Relaxed structures: B2Te5

One point defect at a time was put into B2Te5: B vacancy; Cu interstitial. The perfect cell has 28 atoms. Its lattice was held, and the atoms relaxed.

A neutral B vacancy in B2Te5 (I4/m), 28-atom cell, relaxed in PBEsol (VASP):
{"group": "I-4", "cell": {"a": 10.814, "c": 12.176}, "sites": [["B", "2a", 0, 0, 0], ["B", "2b", 0, 0, 0.5], ["B", "2c", 0, 0.5, 0.25], ["B", "4e", 0, 0, 0.2483], ["B", "4f", 0, 0.5, 0.5], ["Te", "8g", 0.0138, 0.3387, 0.6163], ["Te", "8g", 0.0141, 0.3436, 0.1258], ["Te", "8g", 0.0147, 0.8452, 0.3766], ["Te", "8g", 0.0147, 0.8438, 0.8753], ["Te", "8g", 0.2451, 0.7464, 0.6246]]}

A neutral Cu interstitial in B2Te5 (I4/m), 28-atom cell, relaxed in PBEsol (VASP):
{"group": "I4", "cell": {"a": 10.814, "c": 12.176}, "sites": [["B", "8c", 0.2462, 0.7495, 0.874], ["B", "8c", 0.2489, 0.2504, 0.6253], ["Cu", "2a", 0, 0, 0.0336], ["Te", "2a", 0, 0, 0.2478], ["Te", "2a", 0, 0, 0.7475], ["Te", "4b", 0, 0.5, 0.0007], ["Te", "8c", 0.0923, 0.734, 0.7482], ["Te", "8c", 0.094, 0.2318, 0], ["Te", "8c", 0.0945, 0.2364, 0.4992], ["Te", "8c", 0.096, 0.7319, 0.2513]]}
